Relaxed structures: SrMg2Ag2Sn2

Films of SrMg2Ag2Sn2 with (10-10) faces were cut to different thicknesses. Each has the bulk's composition, and bare surfaces. Indices refer to the conventional cell of the ordered crystal (R-3m). The in-plane lattice was held at the bulk's, and all atoms relaxed.

The (10-10) surface of SrMg2Ag2Sn2 (R-3m), 4.1 Å film, relaxed in r2SCAN:
21
Lattice="26.3819 0 0 0 4.7335 0 0 0 15.7045" pbc="T T F"
Sn 23.779 2.367 6.029
Mg 13.794 2.367 6.078
Sn 10.85 2.367 6.397
Ag 6.369 2.367 6.638
Mg 21.047 2.367 6.824
Ag 3.596 2.367 7.016
Ag 23.396 0 7.345
Sn 15.138 0 7.447
Mg 12.289 0 7.469
Sr 0.251 2.367 7.494
Sr 8.794 0 7.852
Mg 5.299 0 8.236
Sr 17.337 2.367 8.211
Sn 2.45 0 8.258
Ag 20.574 0 8.36
Ag 13.992 2.367 8.689
Mg 22.923 2.367 8.881
Ag 11.219 2.367 9.066
Sn 6.738 2.367 9.308
Mg 3.794 2.367 9.626
Sn 20.191 2.367 9.676

The (10-10) surface of SrMg2Ag2Sn2 (R-3m), 4.1 Å film, relaxed in PBEsol:
21
Lattice="26.0498 0 0 0 4.6844 0 0 0 15.7045" pbc="T T F"
Mg 13.588 2.342 5.924
Sn 23.499 2.342 6.008
Sn 10.654 2.342 6.28
Ag 6.36 2.342 6.761
Mg 20.767 2.342 6.823
Ag 3.6 2.342 7.165
Ag 23.078 0 7.326
Sn 14.945 0 7.368
Mg 12.106 0 7.458
Sr 0.268 2.342 7.503
Sr 8.683 0 7.852
Mg 5.26 0 8.246
Sr 17.099 2.342 8.201
Sn 2.421 0 8.337
Ag 20.339 0 8.379
Ag 13.767 2.342 8.539
Ag 11.006 2.342 8.944
Mg 22.649 2.342 8.881
Sn 6.713 2.342 9.425
Sn 19.917 2.342 9.697
Mg 3.778 2.342 9.781

The (10-10) surface of SrMg2Ag2Sn2 (R-3m), 5.4 Å film, relaxed in r2SCAN:
28
Lattice="26.3819 0 0 0 4.7335 0 0 0 17.0568" pbc="T T F"
Sr 7.809 0 6.453
Mg 13.874 2.367 6.73
Mg 4.105 0 6.949
Sr 17.805 2.367 6.878
Mg 12.029 0 7.149
Sn 10.162 2.367 7.11
Sn 15.376 0 7.185
Mg 21.531 2.367 7.309
Ag 5.582 2.367 7.357
Sn 25.118 2.367 7.64
Sn 1.045 0 7.788
Ag 20.049 0 7.824
Ag 2.779 2.367 7.903
Ag 22.935 0 8
Ag 12.241 2.367 9.057
Ag 6.015 0 9.154
Ag 15.127 2.367 9.233
Sn 7.749 2.367 9.268
Sn 10.058 0 9.417
Ag 3.212 0 9.7
Mg 13.645 0 9.748
Sn 25.014 0 9.947
Sn 19.8 2.367 9.871
Mg 23.147 2.367 9.908
Mg 4.689 2.367 10.107
Sr 17.371 0 10.179
Mg 21.302 0 10.327
Sr 0.984 2.367 10.604

The (10-10) surface of SrMg2Ag2Sn2 (R-3m), 5.4 Å film, relaxed in PBEsol:
28
Lattice="26.0498 0 0 0 4.6844 0 0 0 17.0568" pbc="T T F"
Sr 7.685 0 6.462
Mg 13.713 2.342 6.651
Sr 17.622 2.342 6.897
Mg 4.057 0 6.953
Mg 11.867 0 7.098
Sn 9.985 2.342 7.122
Sn 15.238 0 7.216
Mg 21.297 2.342 7.314
Ag 5.524 2.342 7.379
Sn 24.798 2.342 7.653
Sn 1.014 0 7.767
Ag 19.806 0 7.902
Ag 2.73 2.342 7.91
Ag 22.66 0 8.062
Ag 12.073 2.342 8.995
Ag 5.954 0 9.147
Ag 14.927 2.342 9.155
Sn 7.669 2.342 9.29
Sn 9.935 0 9.404
Ag 3.16 0 9.677
Mg 13.436 0 9.742
Sn 19.495 2.342 9.84
Sn 24.748 0 9.934
Mg 22.866 2.342 9.959
Mg 4.626 2.342 10.104
Sr 17.111 0 10.159
Mg 21.02 0 10.406
Sr 0.998 2.342 10.595

The (10-10) surface of SrMg2Ag2Sn2 (R-3m), 6.8 Å film, relaxed in r2SCAN:
35
Lattice="26.3819 0 0 0 4.7335 0 0 0 18.409" pbc="T T F"
Sn 10.985 2.367 6.449
Sn 24.183 2.367 6.437
Ag 6.158 2.367 6.462
Mg 13.813 2.367 6.522
Mg 21.316 2.367 6.483
Ag 3.32 2.367 6.76
Sr 17.521 2.367 6.826
Mg 5.094 0 7.528
Sn 15.296 0 7.519
Ag 23.571 0 7.708
Sr 8.845 0 7.83
Mg 12.275 0 7.825
Sn 2.209 0 7.888
Ag 20.645 0 7.99
Mg 22.702 2.367 9.04
Sr 0 2.367 9.205
Sn 6.666 2.367 9.175
Ag 11.304 2.367 9.219
Ag 15.078 2.367 9.19
Sn 19.716 2.367 9.234
Mg 3.68 2.367 9.369
Ag 5.737 0 10.419
Sn 24.173 0 10.521
Mg 14.107 0 10.584
Sr 17.537 0 10.579
Ag 2.811 0 10.701
Sn 11.086 0 10.89
Mg 21.288 0 10.881
Sr 8.86 2.367 11.583
Ag 23.062 2.367 11.649
Mg 5.066 2.367 11.926
Mg 12.569 2.367 11.887
Ag 20.224 2.367 11.947
Sn 2.199 2.367 11.972
Sn 15.397 2.367 11.96

The (10-10) surface of SrMg2Ag2Sn2 (R-3m), 6.8 Å film, relaxed in PBEsol:
35
Lattice="26.0498 0 0 0 4.6844 0 0 0 18.409" pbc="T T F"
Sn 23.94 2.342 6.426
Sn 10.765 2.342 6.49
Mg 13.6 2.342 6.529
Mg 21.073 2.342 6.454
Ag 6.182 2.342 6.572
Ag 3.323 2.342 6.723
Sr 17.275 2.342 6.749
Mg 4.999 0 7.392
Sn 15.108 0 7.51
Sn 2.111 0 7.736
Ag 23.546 0 7.839
Sr 8.68 0 7.931
Mg 12.083 0 7.87
Ag 20.702 0 8.139
Mg 22.47 2.342 9.049
Sn 19.486 2.342 9.107
Sr 0 2.342 9.205
Ag 11.105 2.342 9.246
Ag 14.945 2.342 9.163
Sn 6.564 2.342 9.302
Mg 3.58 2.342 9.36
Ag 5.348 0 10.27
Mg 13.967 0 10.539
Sr 17.37 0 10.478
Ag 2.504 0 10.57
Sn 23.938 0 10.673
Sn 10.942 0 10.899
Mg 21.05 0 11.017
Sr 8.775 2.342 11.66
Ag 22.727 2.342 11.686
Ag 19.868 2.342 11.837
Mg 12.45 2.342 11.88
Sn 15.285 2.342 11.919
Sn 2.109 2.342 11.983
Mg 4.977 2.342 11.955
